Computed properties of CaLaSi2 (Pmc21)

The starting structure is a calculated one from the Alexandria database (agm003629988).

r2SCAN: meta-GGA DFT, gave the structure
HSE06: hybrid DFT, relaxed for itself

Computing times, on virtual CPUs of a shared Intel Xeon server
Method | k-points | One run
r2SCAN | 9×6×4 | 2.2 min on 1 CPU
r2SCAN+SOC | 9×6×4 | 2.2 min on 12 CPUs
HSE06 | 7×5×3 | 3 min on 2 CPUs
One run is the wall time to compute the 8-atom cell from scratch, at fixed geometry with those k-points, plus any analysis of its bands, orbitals and charges, which differs between methods.

The resistivity is only the part that phonons cause in a perfect, ordered crystal, by the Boltzmann equation with harmonic phonons and no thermal expansion. In tests, half of 74 compounds measured 1.1 to 2 times r2SCAN's value, or 1.2 to 2.1 times PBEsol's, in part from their defects. A quarter measured more, carbides often several times as much, and a few about a third less than was computed. With a mean free path under about 3 nm a real metal's resistivity begins to saturate. That is left out, and may be why PBEsol puts titanium's and vanadium's about 25% high. Vanadium's is 60% high in r2SCAN, which makes its coupling too strong. The mean over directions is the inverse of the mean conductivity, and is near a polycrystal's value. HSE06 tends to make a metal's bands too wide and its moments too large, so a GGA is often nearer to measurement.

The crystal is orthorhombic (Pmc21). Its primitive cell in JSON:
{"lattice_angstrom": [[3.9461, 0.0, 0.0], [0.0, 5.9222, 0.0], [0.0, 0.0, 8.4715]], "species": ["Si", "Si", "Si", "Si", "Ca", "Ca", "La", "La"], "fractional": [[0.0, 0.3692, 0.6454], [0.0, 0.6308, 0.1454], [0.5, 0.1357, 0.7136], [0.5, 0.8643, 0.2136], [0.0, 0.137, 0.9997], [0.0, 0.863, 0.4997], [0.5, 0.357, 0.3611], [0.5, 0.643, 0.8611]]}

At 0 K, r2SCAN finds no imaginary vibration in a supercell of 96 atoms.

Property | Method and value
Formation energy (eV/atom) | r2SCAN gives −0.687, HSE06 gives −0.669
Volume per atom (Å³) | r2SCAN gives 24.75, HSE06 gives 24.62
Resistivity from phonons at 300 K (mean over directions), in μΩ cm | r2SCAN gives 103.4

It has no band gap in r2SCAN, and the states at the Fermi level are mainly La d and Si p. It has none in HSE06 either.